Relaxed structures: Ba3SiO5

In Ba3SiO5, every Ba atom was replaced by Ca or Pb. Each began in the structure of Ba3SiO5, and the atoms and the lattice relaxed within its symmetry.

Ba3SiO5 (I4/mcm), relaxed in HSE06 (VASP):
{"group": "I4/mcm", "cell": {"a": 7.299, "c": 11.246}, "sites": [["Ba", "4a", 0, 0, 0.25], ["Ba", "8h", 0.1835, 0.3165, 0.5], ["O", "4c", 0, 0, 0], ["O", "16l", 0.127, 0.373, 0.1624], ["Si", "4b", 0, 0.5, 0.25]]}

Ba3SiO5 (I4/mcm), relaxed in PBEsol (GPAW):
{"group": "I4/mcm", "cell": {"a": 7.257, "c": 11.268}, "sites": [["Ba", "4a", 0, 0, 0.25], ["Ba", "8h", 0.1811, 0.3189, 0.5], ["O", "4c", 0, 0, 0], ["O", "16l", 0.1291, 0.3709, 0.1616], ["Si", "4b", 0, 0.5, 0.25]]}

Ca3SiO5 (I4/mcm), relaxed in PBEsol (GPAW):
{"group": "I4/mcm", "cell": {"a": 6.436, "c": 10.512}, "sites": [["Ca", "4a", 0, 0, 0.25], ["Ca", "8h", 0.1818, 0.3182, 0.5], ["O", "4c", 0, 0, 0], ["O", "16l", 0.1412, 0.3588, 0.1531], ["Si", "4b", 0, 0.5, 0.25]]}

Pb3SiO5 (I4/mcm), unstable to distortion according to a learned potential, relaxed in PBEsol (GPAW):
{"group": "I4/mcm", "cell": {"a": 6.915, "c": 10.989}, "sites": [["O", "4c", 0, 0, 0], ["O", "16l", 0.1378, 0.3622, 0.1625], ["Pb", "4a", 0, 0, 0.25], ["Pb", "8h", 0.1975, 0.3025, 0.5], ["Si", "4b", 0, 0.5, 0.25]]}

Pb3SiO5 (I4/mcm), unstable to distortion according to a learned potential, relaxed in r2SCAN (VASP):
{"group": "I4/mcm", "cell": {"a": 6.992, "c": 10.97}, "sites": [["O", "4c", 0, 0, 0], ["O", "16l", 0.1352, 0.3648, 0.1634], ["Pb", "4a", 0, 0, 0.25], ["Pb", "8h", 0.2021, 0.2979, 0.5], ["Si", "4b", 0, 0.5, 0.25]]}

Pb3SiO5 (I4/mcm), held on the lattice of Ba3SiO5, relaxed in HSE06 (VASP) (doubtful: two programs disagree under PBEsol):
{"group": "I4/mcm", "cell": {"a": 7.298, "c": 11.246}, "sites": [["O", "4c", 0, 0, 0], ["O", "16l", 0.1307, 0.3693, 0.1662], ["Pb", "4a", 0, 0, 0.25], ["Pb", "8h", 0.2351, 0.2649, 0.5], ["Si", "4b", 0, 0.5, 0.25]]}

Pb3SiO5 (I4/mcm), held on the lattice of Ba3SiO5, relaxed in PBEsol (GPAW) (doubtful: two programs disagree under PBEsol):
{"group": "I4/mcm", "cell": {"a": 7.258, "c": 11.268}, "sites": [["O", "4c", 0, 0, 0], ["O", "16l", 0.1334, 0.3666, 0.1658], ["Pb", "4a", 0, 0, 0.25], ["Pb", "8h", 0.2302, 0.2698, 0.5], ["Si", "4b", 0, 0.5, 0.25]]}

Pb3SiO5 (I4/mcm), held on the lattice of Ba3SiO5, relaxed in r2SCAN (VASP) (doubtful: two programs disagree under PBEsol):
{"group": "I4/mcm", "cell": {"a": 7.296, "c": 11.276}, "sites": [["O", "4c", 0, 0, 0], ["O", "16l", 0.1311, 0.3689, 0.1663], ["Pb", "4a", 0, 0, 0.25], ["Pb", "8h", 0.2313, 0.2687, 0.5], ["Si", "4b", 0, 0.5, 0.25]]}
